Computed properties of Nb2V6SiGe3 (C2)

This crystal was built from HfTa3Si2 (Fmm2) by replacing 75% of the Si by Ge in an ordered pattern, then replacing Ta by V, then replacing Hf by Nb.

We optimised the atoms and lattice with plane-wave PBEsol in GPAW, keeping the symmetry. We then ran r2SCAN (VASP) on the result. For comparison we relaxed it with the machine-learned potential MACE-MPA-0.

Computing times, on virtual CPUs of a shared Intel Xeon server
Method | k-points | One run
PBEsol (GPAW) | 6×5×5 | 2.1 min on 8 CPUs
r2SCAN (VASP) | 6×5×5 | not given
MACE-MPA-0 | n/a | under 1 s on 1 CPU
One run is the wall time to compute the 12-atom cell from scratch, at fixed geometry with those k-points, plus any analysis of its bands, orbitals and charges, which differs between methods.

The density of states is a broadened average over interpolated bands, and can be 20% or more from the value at the Fermi level itself.

data_Nb2V6SiGe3
_symmetry_space_group_name_H-M 'C2'
_symmetry_Int_Tables_number 5
_cell_length_a 8.353
_cell_length_b 8.13
_cell_length_c 5.082
_cell_angle_alpha 90
_cell_angle_beta 90.04
_cell_angle_gamma 90
loop_
_atom_site_label
_atom_site_fract_x
_atom_site_fract_y
_atom_site_fract_z
Ge1 0 0.1536 0.5
Ge2 0 0.6538 0
Ge3 0 0.1538 0
Si1 0 0.6548 0.5
Nb1 0.2522 0.2621 0.2525
V1 0.253 0.0731 0.7469
V2 0.1034 0.9032 0.2532
V3 0.1026 0.4093 0.7463

At 0 K, MACE-MPA-0 finds no imaginary vibration in a supercell of 24 atoms.

Formation energy (eV/atom): PBEsol gives −0.307, MACE-MPA-0 gives −0.264
Volume per atom (Å³): PBEsol gives 14.38, MACE-MPA-0 gives 14.70
Bulk modulus (GPa): MACE-MPA-0 gives 166
Density of states within 0.4 eV of E_F (states/eV per atom): PBEsol gives 0.96, r2SCAN gives 0.85

It has no band gap in PBEsol, and the states at the Fermi level are mainly V d.